Relaxed structures: GeSi2N4

One point defect at a time was put into GeSi2N4: Si vacancy (site 2 of 4); Ge vacancy (site 2 of 2). The perfect cell has 28 atoms. Its lattice was held, and the atoms relaxed.

A neutral Ge vacancy (site 2 of 2) in GeSi2N4 (Pm), 28-atom cell, spin-polarized, relaxed in PBE (Quantum ESPRESSO):
27
Lattice="0 -5.9755 0 7.8365 0 0.0059 -3.9131 2.9878 6.7564" pbc="T T T"
N 5.386 -2.988 0.174
N 5.343 0 0.188
Si 5.35 -4.494 1.157
Si 5.35 -1.481 1.157
Ge 2.266 -4.516 1.575
Ge 2.266 -1.46 1.575
N -1.072 -4.457 2.106
N 1.468 -2.988 2.107
N -1.072 -1.519 2.106
N 4.002 -4.482 2.261
N 4.002 -1.493 2.261
N 1.417 0 2.254
Ge -0.235 -2.988 2.756
Si 4.157 -1.497 4.001
Si 4.157 1.497 4.001
N 4.976 -2.988 4.498
N 4.943 0 4.523
N 0.011 -2.988 4.592
N 2.535 -1.505 4.734
N 0.032 0 4.736
N 2.535 1.505 4.734
Si 1.665 -2.988 5.204
Si 1.7 0 5.165
Si -1.456 -2.988 5.553
Si -1.49 0 5.557
N -1.524 -1.502 6.47
N -1.524 1.502 6.47
